Relaxed structures: LaZnSi

One point defect at a time was put into LaZnSi: Si vacancy; H interstitial. The perfect cell has 30 atoms. Its lattice was held, and the atoms relaxed.

LaZnSi (I41md), relaxed in r2SCAN+D3(BJ):
{"group": "I4_1md", "cell": {"a": 4.262, "c": 14.603}, "sites": [["La", "4a", 0, 0, 0.7501], ["Si", "4a", 0, 0, 0.1668], ["Zn", "4a", 0, 0, 0.3331]]}

A neutral Si vacancy in LaZnSi (I41md), 30-atom cell, relaxed in r2SCAN:
29
Lattice="-4.2892 -8.5784 0 8.5784 -4.2892 0 -2.1446 6.4338 7.3363" pbc="T T T"
La 0 -4.289 0.009
Si 6.445 -6.476 1.211
Si -2.192 -6.445 1.223
Si 2.134 -6.391 1.211
Si 2.192 -2.133 1.223
Zn -2.267 -4.31 2.444
Zn 2.267 -4.268 2.444
Zn 2.145 0 2.448
Zn 2.178 -8.491 2.474
Zn 6.4 -4.377 2.474
La -0.012 -6.437 3.647
La 0.012 -2.141 3.647
La 4.289 -6.434 3.695
La 4.325 -2.132 3.691
La -0.036 2.132 3.691
Si -2.176 -4.303 4.878
Si 2.176 -4.275 4.878
Si -2.143 0.01 4.916
Si 2.145 0 4.888
Si 6.432 -0.01 4.916
Zn 0 -4.289 6.026
Zn -4.285 -0.025 6.135
Zn 0.007 -0.013 6.118
Zn 4.282 0.013 6.118
Zn -0.004 4.315 6.135
La -2.125 -2.136 7.333
La 2.12 -2.138 7.318
La 2.169 2.138 7.318
La 6.414 2.136 7.333

A neutral Si vacancy in LaZnSi (I41md), 30-atom cell, relaxed in PBEsol:
29
Lattice="-4.2259 -8.4519 0 8.4519 -4.2259 0 -2.113 6.3389 7.2763" pbc="T T T"
La 0 -4.226 0.015
Si 6.344 -6.366 1.199
Si -2.152 -6.348 1.216
Si 2.108 -6.311 1.199
Si 2.152 -2.104 1.216
Zn 2.144 -8.41 2.433
Zn 6.308 -4.268 2.433
Zn -2.206 -4.239 2.423
Zn 2.206 -4.213 2.423
Zn 2.113 0 2.426
La -0.005 -6.339 3.622
La 0.005 -2.113 3.622
La 4.226 -6.339 3.662
La 4.248 -2.1 3.669
La -0.022 2.1 3.669
Si -2.14 -4.24 4.841
Si 2.14 -4.212 4.841
Si 2.113 0 4.848
Si -2.112 0.009 4.871
Si 6.338 -0.009 4.871
Zn 0 -4.226 6.006
Zn -4.221 -0.023 6.081
Zn 0.006 -0.003 6.065
Zn 4.22 0.003 6.065
Zn -0.005 4.249 6.081
La -2.098 -2.103 7.274
La 2.098 -2.108 7.259
La 2.128 2.108 7.259
La 6.324 2.103 7.274

A neutral Si vacancy in LaZnSi (I41md), 30-atom cell, relaxed in r2SCAN+D3(BJ):
29
Lattice="-4.2618 -8.5237 0 8.5237 -4.2618 0 -2.1309 6.3928 7.3013" pbc="T T T"
La 0.025 -8.519 0.001
La 0 -4.262 0.011
La 8.499 -4.266 0.001
Si -2.174 -6.404 1.218
Si 2.122 -6.352 1.204
Si 6.402 -6.433 1.204
Si 2.174 -2.12 1.218
Zn -2.253 -4.282 2.432
Zn 2.253 -4.242 2.432
Zn 2.131 0 2.437
Zn 2.165 -8.447 2.457
Zn 6.358 -4.339 2.457
La -0.011 -6.395 3.629
La 0.011 -2.128 3.629
La 4.262 -6.393 3.677
La 4.3 -2.118 3.671
La -0.038 2.118 3.671
Si -2.162 -4.277 4.854
Si 2.162 -4.247 4.854
Si -2.129 0.009 4.892
Si 2.131 0 4.865
Si 6.391 -0.009 4.892
Zn 0 -4.262 6.002
Zn -4.257 -0.033 6.106
Zn 0.008 -0.01 6.088
Zn 4.253 0.01 6.088
Zn -0.005 4.295 6.106
La 2.104 -2.129 7.285
La 2.158 2.129 7.285

A neutral H interstitial in LaZnSi (I41md), 30-atom cell, relaxed in r2SCAN:
31
Lattice="-4.2892 -8.5784 0 8.5784 -4.2892 0 -2.1446 6.4338 7.3363" pbc="T T T"
La -4.22 -8.583 -0.001
La 0.073 -8.583 0.002
La 4.354 -8.574 0.002
La 0.069 -4.285 -0.001
La 4.358 -4.289 0.025
Si 2.238 -10.708 1.208
Si 6.527 -6.457 1.212
Si -2.075 -6.434 1.224
Si 2.189 -6.449 1.208
Si 2.189 -2.122 1.212
Zn 2.242 -4.285 2.449
Zn 6.475 -4.293 2.449
Zn 2.214 -8.578 2.457
Zn -2.103 -4.299 2.454
H 4.358 -4.289 2.469
Zn 2.241 0.01 2.454
La 4.357 -6.415 3.645
La 4.359 -2.163 3.645
La 0.077 -6.431 3.663
La 0.069 -2.145 3.665
La 0.061 2.142 3.663
Si -2.075 -4.29 4.884
Si 2.206 -4.289 4.917
Si -2.067 0 4.917
Si 2.213 0.001 4.884
Si 6.503 0 4.89
Zn 0.063 -4.312 6.112
Zn -4.22 0 6.125
Zn 0.075 0.023 6.112
Zn 4.356 0.001 6.111
Zn 0.071 4.288 6.111

A neutral H interstitial in LaZnSi (I41md), 30-atom cell, relaxed in PBEsol:
31
Lattice="-4.2259 -8.4519 0 8.4519 -4.2259 0 -2.113 6.3389 7.2763" pbc="T T T"
La -4.16 -8.453 0.005
La 0.073 -8.457 0.001
La 4.29 -8.447 0.001
La 0.07 -4.225 0.005
La 4.294 -4.226 0.023
Si 2.207 -10.552 1.202
Si 2.155 -6.352 1.202
Si 6.43 -6.356 1.203
Si -2.045 -6.339 1.214
Si 2.158 -2.096 1.203
Zn 2.181 -8.452 2.435
Zn -2.072 -4.233 2.43
Zn 2.215 -4.223 2.427
H 4.294 -4.226 2.442
Zn 6.373 -4.229 2.427
Zn 2.208 0.007 2.43
La 0.077 -6.33 3.633
La 4.293 -6.325 3.623
La 0.068 -2.113 3.631
La 4.295 -2.127 3.623
La 0.059 2.105 3.633
Si -2.046 -4.23 4.846
Si 2.182 0.004 4.846
Si 2.176 -4.226 4.873
Si -2.04 0 4.873
Si 6.407 0 4.852
Zn 0.062 -4.236 6.06
Zn -4.158 0 6.071
Zn 0.075 0.01 6.06
Zn 4.293 0.003 6.06
Zn 0.07 4.223 6.06

A neutral H interstitial in LaZnSi (I41md), 30-atom cell, relaxed in r2SCAN+D3(BJ):
31
Lattice="-4.2618 -8.5237 0 8.5237 -4.2618 0 -2.1309 6.3928 7.3013" pbc="T T T"
La -4.193 -8.527 0.001
La 0.073 -8.529 0.002
La 4.326 -8.519 0.002
La 0.069 -4.258 0.001
La 4.331 -4.262 0.022
Si 2.224 -10.64 1.202
Si -2.062 -6.393 1.218
Si 2.175 -6.407 1.202
Si 6.486 -6.414 1.207
Si 2.176 -2.109 1.207
Zn 2.2 -8.524 2.444
Zn -2.093 -4.271 2.442
Zn 2.233 -4.258 2.437
Zn 6.428 -4.266 2.437
Zn 2.231 0.009 2.442
H 4.331 -4.262 2.456
La 0.077 -6.388 3.645
La 4.329 -6.378 3.632
La 0.069 -2.131 3.646
La 4.332 -2.145 3.632
La 0.06 2.127 3.645
Si -2.062 -4.263 4.861
Si 2.192 -4.261 4.893
Si -2.055 0 4.893
Si 2.199 0.001 4.861
Si 6.461 0 4.867
Zn 0.063 -4.284 6.082
Zn -4.193 0 6.095
Zn 0.075 0.022 6.082
Zn 4.329 0.004 6.082
Zn 0.07 4.258 6.082
